Relaxed structures: NaBiRu2O6

The crystal structure of NaBiRu2O6 was changed from P4mm to Cmm2 or R3. The composition was held, and the atoms and the lattice relaxed within each structure's symmetry.

NaBiRu2O6 (P4mm), unstable to distortion according to a learned potential, relaxed in PBE (VASP):
{"group": "P4mm", "cell": {"a": 5.78, "c": 3.769}, "sites": [["Bi", "1b", 0.5, 0.5, 0.5994], ["Na", "1a", 0, 0, 0.579], ["O", "2c", 0, 0.5, 0.4692], ["O", "4d", 0.2713, 0.2713, 0.9387], ["Ru", "2c", 0, 0.5, 0.9743]]}
